Relaxed structures: Ba2InO3F

In Ba2InO3F, every Ba atom was replaced by Ca, Sr or Pb. Each began in the structure of Ba2InO3F, and the atoms and the lattice relaxed within its symmetry.

Ba2InO3F (P4/nmm), relaxed in vdW-DF3-opt1 (Quantum ESPRESSO):
{"group": "P4/nmm", "origin": 2, "cell": {"a": 4.159, "c": 13.92}, "sites": [["Ba", "2c", 0.25, 0.25, 0.6191], ["Ba", "2c", 0.25, 0.25, 0.8974], ["F", "2c", 0.25, 0.25, 0.4263], ["In", "2c", 0.25, 0.25, 0.2329], ["O", "2c", 0.25, 0.25, 0.0812], ["O", "4f", 0.25, 0.75, 0.2592]]}

Ba2InO3F (P4/nmm), relaxed in HISS (our DFT code):
{"group": "P4/nmm", "origin": 2, "cell": {"a": 4.147, "c": 13.912}, "sites": [["Ba", "2c", 0.25, 0.25, 0.6209], ["Ba", "2c", 0.25, 0.25, 0.8982], ["F", "2c", 0.25, 0.25, 0.4269], ["In", "2c", 0.25, 0.25, 0.2324], ["O", "2c", 0.25, 0.25, 0.0825], ["O", "4f", 0.25, 0.75, 0.2578]]}

Ca2InO3F (P4/nmm), unstable to distortion according to a learned potential, relaxed in PBEsol (our DFT code):
{"group": "P4/nmm", "origin": 2, "cell": {"a": 4.061, "c": 12.241}, "sites": [["Ca", "2c", 0.25, 0.25, 0.6224], ["Ca", "2c", 0.25, 0.25, 0.8994], ["F", "2c", 0.25, 0.25, 0.4434], ["In", "2c", 0.25, 0.25, 0.2427], ["O", "2c", 0.25, 0.25, 0.0721], ["O", "4f", 0.25, 0.75, 0.272]]}

Ca2InO3F (P4/nmm), unstable to distortion according to a learned potential, relaxed in r2SCAN (our DFT code):
{"group": "P4/nmm", "origin": 2, "cell": {"a": 4.066, "c": 12.291}, "sites": [["Ca", "2c", 0.25, 0.25, 0.6225], ["Ca", "2c", 0.25, 0.25, 0.8996], ["F", "2c", 0.25, 0.25, 0.4427], ["In", "2c", 0.25, 0.25, 0.2432], ["O", "2c", 0.25, 0.25, 0.0732], ["O", "4f", 0.25, 0.75, 0.2712]]}

Ca2InO3F (P4/nmm), unstable to distortion according to a learned potential, relaxed in vdW-DF3-opt1 (Quantum ESPRESSO):
{"group": "P4/nmm", "origin": 2, "cell": {"a": 4.049, "c": 12.271}, "sites": [["Ca", "2c", 0.25, 0.25, 0.6219], ["Ca", "2c", 0.25, 0.25, 0.8989], ["F", "2c", 0.25, 0.25, 0.443], ["In", "2c", 0.25, 0.25, 0.2421], ["O", "2c", 0.25, 0.25, 0.072], ["O", "4f", 0.25, 0.75, 0.2718]]}

Ca2InO3F (P4/nmm), unstable to distortion according to a learned potential, relaxed in HISS (our DFT code):
{"group": "P4/nmm", "origin": 2, "cell": {"a": 4.044, "c": 12.284}, "sites": [["Ca", "2c", 0.25, 0.25, 0.6232], ["Ca", "2c", 0.25, 0.25, 0.9], ["F", "2c", 0.25, 0.25, 0.4431], ["In", "2c", 0.25, 0.25, 0.2425], ["O", "2c", 0.25, 0.25, 0.074], ["O", "4f", 0.25, 0.75, 0.2699]]}

Sr2InO3F (P4/nmm), unstable to distortion according to a learned potential, relaxed in PBEsol (our DFT code):
{"group": "P4/nmm", "origin": 2, "cell": {"a": 4.093, "c": 13.02}, "sites": [["F", "2c", 0.25, 0.25, 0.4354], ["In", "2c", 0.25, 0.25, 0.2369], ["O", "2c", 0.25, 0.25, 0.0761], ["O", "4f", 0.25, 0.75, 0.2653], ["Sr", "2c", 0.25, 0.25, 0.6207], ["Sr", "2c", 0.25, 0.25, 0.8975]]}

Sr2InO3F (P4/nmm), unstable to distortion according to a learned potential, relaxed in r2SCAN (our DFT code):
{"group": "P4/nmm", "origin": 2, "cell": {"a": 4.102, "c": 13.105}, "sites": [["F", "2c", 0.25, 0.25, 0.4347], ["In", "2c", 0.25, 0.25, 0.2372], ["O", "2c", 0.25, 0.25, 0.0773], ["O", "4f", 0.25, 0.75, 0.2647], ["Sr", "2c", 0.25, 0.25, 0.6208], ["Sr", "2c", 0.25, 0.25, 0.8977]]}

Sr2InO3F (P4/nmm), unstable to distortion according to a learned potential, relaxed in vdW-DF3-opt1 (Quantum ESPRESSO):
{"group": "P4/nmm", "origin": 2, "cell": {"a": 4.083, "c": 13.071}, "sites": [["F", "2c", 0.25, 0.25, 0.4352], ["In", "2c", 0.25, 0.25, 0.2364], ["O", "2c", 0.25, 0.25, 0.0762], ["O", "4f", 0.25, 0.75, 0.2652], ["Sr", "2c", 0.25, 0.25, 0.6202], ["Sr", "2c", 0.25, 0.25, 0.8973]]}

Sr2InO3F (P4/nmm), unstable to distortion according to a learned potential, relaxed in HISS (our DFT code):
{"group": "P4/nmm", "origin": 2, "cell": {"a": 4.077, "c": 13.066}, "sites": [["F", "2c", 0.25, 0.25, 0.4354], ["In", "2c", 0.25, 0.25, 0.2364], ["O", "2c", 0.25, 0.25, 0.0778], ["O", "4f", 0.25, 0.75, 0.2635], ["Sr", "2c", 0.25, 0.25, 0.6216], ["Sr", "2c", 0.25, 0.25, 0.8982]]}

Pb2InO3F (P4/nmm), unstable to distortion according to a learned potential, relaxed in PBEsol (our DFT code):
{"group": "P4/nmm", "origin": 2, "cell": {"a": 4.131, "c": 13.072}, "sites": [["F", "2c", 0.25, 0.25, 0.4172], ["In", "2c", 0.25, 0.25, 0.2415], ["O", "2c", 0.25, 0.25, 0.0761], ["O", "4f", 0.25, 0.75, 0.2646], ["Pb", "2c", 0.25, 0.25, 0.624], ["Pb", "2c", 0.25, 0.25, 0.9038]]}

Pb2InO3F (P4/nmm), unstable to distortion according to a learned potential, relaxed in r2SCAN (our DFT code):
{"group": "P4/nmm", "origin": 2, "cell": {"a": 4.142, "c": 13.158}, "sites": [["F", "2c", 0.25, 0.25, 0.4145], ["In", "2c", 0.25, 0.25, 0.2415], ["O", "2c", 0.25, 0.25, 0.0762], ["O", "4f", 0.25, 0.75, 0.2633], ["Pb", "2c", 0.25, 0.25, 0.6255], ["Pb", "2c", 0.25, 0.25, 0.9053]]}

Pb2InO3F (P4/nmm), unstable to distortion according to a learned potential, relaxed in vdW-DF3-opt1 (Quantum ESPRESSO):
{"group": "P4/nmm", "origin": 2, "cell": {"a": 4.123, "c": 13.108}, "sites": [["F", "2c", 0.25, 0.25, 0.4178], ["In", "2c", 0.25, 0.25, 0.2415], ["O", "2c", 0.25, 0.25, 0.0763], ["O", "4f", 0.25, 0.75, 0.265], ["Pb", "2c", 0.25, 0.25, 0.6226], ["Pb", "2c", 0.25, 0.25, 0.9036]]}

Pb2InO3F (P4/nmm), unstable to distortion according to a learned potential, relaxed in HISS (our DFT code):
{"group": "P4/nmm", "origin": 2, "cell": {"a": 4.119, "c": 13.147}, "sites": [["F", "2c", 0.25, 0.25, 0.4118], ["In", "2c", 0.25, 0.25, 0.24], ["O", "2c", 0.25, 0.25, 0.0752], ["O", "4f", 0.25, 0.75, 0.2609], ["Pb", "2c", 0.25, 0.25, 0.6287], ["Pb", "2c", 0.25, 0.25, 0.9064]]}

Sr2InO3F (P4/nmm), held on the lattice of Ba2InO3F, relaxed in HSE06 (our DFT code):
{"group": "P4/nmm", "origin": 2, "cell": {"a": 4.172, "c": 13.95}, "sites": [["F", "2c", 0.25, 0.25, 0.4399], ["In", "2c", 0.25, 0.25, 0.2306], ["O", "2c", 0.25, 0.25, 0.0777], ["O", "4f", 0.25, 0.75, 0.2593], ["Sr", "2c", 0.25, 0.25, 0.6252], ["Sr", "2c", 0.25, 0.25, 0.902]]}

Sr2InO3F (P4/nmm), held on the lattice of Ba2InO3F, relaxed in PBEsol (our DFT code):
{"group": "P4/nmm", "origin": 2, "cell": {"a": 4.161, "c": 13.782}, "sites": [["F", "2c", 0.25, 0.25, 0.4394], ["In", "2c", 0.25, 0.25, 0.2322], ["O", "2c", 0.25, 0.25, 0.0769], ["O", "4f", 0.25, 0.75, 0.2617], ["Sr", "2c", 0.25, 0.25, 0.6237], ["Sr", "2c", 0.25, 0.25, 0.9012]]}

Sr2InO3F (P4/nmm), held on the lattice of Ba2InO3F, relaxed in r2SCAN (our DFT code):
{"group": "P4/nmm", "origin": 2, "cell": {"a": 4.178, "c": 13.925}, "sites": [["F", "2c", 0.25, 0.25, 0.4383], ["In", "2c", 0.25, 0.25, 0.2322], ["O", "2c", 0.25, 0.25, 0.0782], ["O", "4f", 0.25, 0.75, 0.2605], ["Sr", "2c", 0.25, 0.25, 0.6244], ["Sr", "2c", 0.25, 0.25, 0.9013]]}

Sr2InO3F (P4/nmm), held on the lattice of Ba2InO3F, relaxed in vdW-DF3-opt1 (Quantum ESPRESSO):
{"group": "P4/nmm", "origin": 2, "cell": {"a": 4.159, "c": 13.92}, "sites": [["F", "2c", 0.25, 0.25, 0.4391], ["In", "2c", 0.25, 0.25, 0.2315], ["O", "2c", 0.25, 0.25, 0.0771], ["O", "4f", 0.25, 0.75, 0.2613], ["Sr", "2c", 0.25, 0.25, 0.6237], ["Sr", "2c", 0.25, 0.25, 0.9013]]}

Sr2InO3F (P4/nmm), held on the lattice of Ba2InO3F, relaxed in HISS (our DFT code):
{"group": "P4/nmm", "origin": 2, "cell": {"a": 4.147, "c": 13.913}, "sites": [["F", "2c", 0.25, 0.25, 0.4389], ["In", "2c", 0.25, 0.25, 0.2308], ["O", "2c", 0.25, 0.25, 0.0786], ["O", "4f", 0.25, 0.75, 0.2587], ["Sr", "2c", 0.25, 0.25, 0.6257], ["Sr", "2c", 0.25, 0.25, 0.9018]]}
